Relaxed structures: AuGa

Films of AuGa were cut with (10-10) or (11-20) faces. Each has the bulk's composition, and bare surfaces. The in-plane lattice was held at the bulk's, and all atoms relaxed.

The (10-10) surface of AuGa (P63/mmc), 10.0 Å film, relaxed in r2SCAN:
12
Lattice="3.8708 0 0 0 5.7623 0 0 0 21.8954" pbc="T T F"
Ga 0 1.441 6.759
Au 1.935 2.914 7.606
Au 1.935 5.73 7.606
Ga 0 4.322 8.664
Ga 1.935 1.441 9.867
Au 0 0 10.948
Au 0 2.881 10.948
Ga 1.935 4.322 12.028
Ga 0 1.441 13.232
Au 1.935 0.032 14.289
Au 1.935 2.849 14.289
Ga 0 4.322 15.136

The (10-10) surface of AuGa (P63/mmc), 10.0 Å film, relaxed in PBEsol:
12
Lattice="3.8518 0 0 0 5.7225 0 0 0 21.8954" pbc="T T F"
Ga 0 1.431 6.777
Au 1.926 2.898 7.612
Au 1.926 5.686 7.612
Ga 0 4.292 8.688
Ga 1.926 1.431 9.857
Au 0 0 10.948
Au 0 2.861 10.948
Ga 1.926 4.292 12.038
Ga 0 1.431 13.208
Au 1.926 0.036 14.283
Au 1.926 2.825 14.283
Ga 0 4.292 15.119
